Triclinic GeCr2VSe2S4 from first principles

GeCr2VSe2S4 was built from GeCr2VSe6 (R3) by replacing 66.7% of the Se by S in an ordered pattern.

GPAW relaxed the cell in PBEsol, with GPAW's PBE PAW data sets, plane waves to 550 eV, Gaussian smearing of 0.1 eV. That geometry also served for r2SCAN (VASP). A copy was also relaxed with the machine-learned potential MACE-MPA-0.

Computing times, on virtual CPUs of a shared AMD EPYC server
Method | k-points | One run
PBEsol (GPAW) | 6×6×6 | 8 min on 8 CPUs
r2SCAN (VASP) | 6×6×6 | not given
HSE06 (VASP) | 3×3×3 | not given
MACE-MPA-0 | n/a | under 1 s on 1 CPU
PBEsol+DMFT (w2dynamics) | 6×8×6 | not given
One run is the wall time to compute the 10-atom cell from scratch, at fixed geometry with those k-points, plus any analysis of its bands, orbitals and charges, which differs between methods. DMFT's k-points and times are for primitive cells, which can have fewer atoms, and one run covers its bands and all the iterations of its loop.

The formation energy's elemental references include the S8 molecule. Bulk GeCr2VSe2S4 was computed with parallel spins. At its relaxed geometry under PBEsol, one antiparallel start ends about 75 meV per magnetic atom higher, and no other order was tried.

Method | Formation energy (eV/atom) | Spin moment per atom (μB) | Volume per atom (Å³) | Bulk modulus (GPa)
PBEsol | −0.571 | 0.72 | 17.89 | n/a
MACE-MPA-0 | −0.520 | n/a | 18.92 | 64
r2SCAN | n/a | 0.75 | n/a | n/a

It has no band gap in PBEsol, and the states at the Fermi level are mainly V d and Cr d. Dynamical mean-field theory (PBEsol+DMFT in w2dynamics; U = 4.5 eV and J = 0.7 eV on Cr d; U = 4.9 eV and J = 0.64 eV on V d; a static U of 3 eV on S p and 3 eV on Se p) describes the paramagnet at 600 K. Such results depend on U and J, and some true Mott insulators stay metals. The paramagnet is a bad metal, in which d electrons of V and Cr scatter too strongly to form quasiparticles, so it has no mass enhancement. It has unscreened d moments of up to 3.0 μB.

At 0 K, MACE-MPA-0 finds no imaginary vibration in a supercell of 80 atoms. Its PBEsol energy of mixing from GeCr2VSe6 and GeCr2VS6 in the R3 structure is +14 meV/atom.

The crystal is triclinic, P1 (No. 1), with a = 6.139 Å, b = 6.156 Å, c = 6.435 Å, α = 117.4°, β = 90.1°, γ = 119.8°. Its sites are V (0.331, 0.621, 0.926); Cr (0.002, 0.998, 0.002), (0.497, 0.007, 0.511); Ge (0.780, 0.601, 0.408); S (0.226, 0.132, 0.726), (0.603, 0.829, 0.725), (0.383, 0.095, 0.212), (0.721, 0.845, 0.224); Se (0.906, 0.497, 0.728), (0.112, 0.499, 0.222).